Relaxed structures: ZnF2

In ZnF2, every Zn atom was replaced by Mg or Cd. Each began in the structure of ZnF2, and the atoms and the lattice relaxed within its symmetry.

ZnF2 (Pbcn), relaxed in PBE (VASP):
{"group": "Pbcn", "cell": {"a": 4.76, "b": 5.786, "c": 5.247}, "sites": [["F", "8d", 0.2297, 0.1139, 0.4193], ["Zn", "4c", 0, 0.161, 0.75]]}

ZnF2 (Pbcn), relaxed in PBE+D3(BJ) (SIESTA):
{"group": "Pbcn", "cell": {"a": 4.71, "b": 5.736, "c": 5.222}, "sites": [["F", "8d", 0.2336, 0.1078, 0.4226], ["Zn", "4c", 0, 0.1647, 0.75]]}

MgF2 (Pbcn), relaxed in PBE (VASP):
{"group": "Pbcn", "cell": {"a": 4.648, "b": 5.627, "c": 5.109}, "sites": [["F", "8d", 0.2283, 0.116, 0.4175], ["Mg", "4c", 0, 0.1569, 0.75]]}

MgF2 (Pbcn), relaxed in PBE+D3(BJ) (SIESTA):
{"group": "Pbcn", "cell": {"a": 4.631, "b": 5.622, "c": 5.127}, "sites": [["F", "8d", 0.2307, 0.1125, 0.4189], ["Mg", "4c", 0, 0.1585, 0.75]]}

CdF2 (Pbcn), relaxed in PBE (VASP):
{"group": "Pbcn", "cell": {"a": 5.3, "b": 6.185, "c": 5.757}, "sites": [["Cd", "4c", 0, 0.1745, 0.75], ["F", "8d", 0.2287, 0.101, 0.4237]]}
